Crystal record: MoGeP (P4/nmm)

This crystal was derived from TaSiP (P4/nmm) by replacing Si by Ge, then replacing Ta by Mo.

Method
Our DFT code relaxed the cell in r2SCAN, with our DFT code's soft PAW datasets, plane waves to 500 eV, Gaussian smearing of 0.1 eV. A copy was also relaxed with the hybrid HSE06 (our DFT code) and PBEsol (our DFT code).

Computing times, on virtual CPUs of a shared AMD EPYC server
Method | k-points | One run
r2SCAN (our DFT code) | 10×10×5 | 47 s on 1 CPU
PBEsol (our DFT code) | 10×10×5 | 39 s on 1 CPU
revTPSS (VASP) | 10×10×5 | not given
HSE06 (our DFT code) | 8×8×4 | 1.8 min on 2 CPUs
HISS (our DFT code) | 8×8×4 | 1.7 min on 2 CPUs
RPA@r2SCAN (VASP) | n/a | not given
PBEsol+DMFT (w2dynamics) | 14×14×6 | not given
One run is the wall time to compute the 6-atom cell from scratch, at fixed geometry with those k-points, plus any analysis of its bands, orbitals and charges, which differs between methods. The RPA's time for a cell covers about twenty starts of its program, on the primitive cell and several k-meshes, which count as one run. DMFT's k-points and times are for primitive cells, which can have fewer atoms, and one run covers its bands and all the iterations of its loop.

The formation energy's elemental references include orthorhombic P. HSE06 tends to make a metal's bands too wide and its moments too large, so a GGA is often nearer to measurement. The density of states is a broadened average over interpolated bands, and can be 20% or more from the value at the Fermi level itself.

Structure
The crystal is tetragonal (P4/nmm). Its primitive cell in fractional coordinates:
a, b, c = 3.45, 3.45, 7.618 Å; α, β, γ = 90°, 90°, 90°
Ge 0 0 0
Ge 0.5 0.5 0
P 0.5 0 0.6043
P 0 0.5 0.3957
Mo 0.5 0 0.2704
Mo 0 0.5 0.7296

Properties
Formation energy (eV/atom): r2SCAN gives −0.066, HSE06 gives −0.068, PBEsol gives −0.170
Volume per atom (Å³): r2SCAN gives 15.11, HSE06 gives 14.82, PBEsol gives 14.81
Bulk modulus (GPa): HSE06 gives 185, PBEsol gives 179
Density of states at E_F (states/eV per atom): r2SCAN gives 0.74, HSE06 gives 0.64, PBEsol gives 0.75
Shear modulus (GPa): HSE06 gives 55
Highest phonon at Γ (cm⁻¹): r2SCAN gives 349, HSE06 gives 362, PBEsol gives 347

It has no band gap in r2SCAN, and the states at the Fermi level are mainly Mo d. It has none in HSE06 or HISS either. The machine-learned potential PET-MAD-S 1.6 disagrees on the shear modulus, giving 85 GPa. Dynamical mean-field theory (PBEsol+DMFT in w2dynamics; U = 3.2 eV and J = 0.53 eV on Mo d; a static U of 2 eV on P p) describes the paramagnet at 600 K. Such results depend on U and J, and some true Mott insulators stay metals. The paramagnet is a Fermi liquid. It has a mass enhancement of 1.1 and no large unscreened d moment.

Stability
At 0 K, r2SCAN finds no imaginary vibration at the zone centre, though the machine-learned potential PET-MAD-S 1.6 finds it unstable, with imaginary vibration in a supercell of 24 atoms (down to 49i cm⁻¹). The RPA's numerical error is about 5 meV per atom in a crystal with a clear gap and 15 in one without, or at times three times that, so it doesn't resolve smaller differences. In RPA@r2SCAN (VASP), at the r2SCAN geometry, this crystal's formation energy from the elements is −0.089 eV/atom.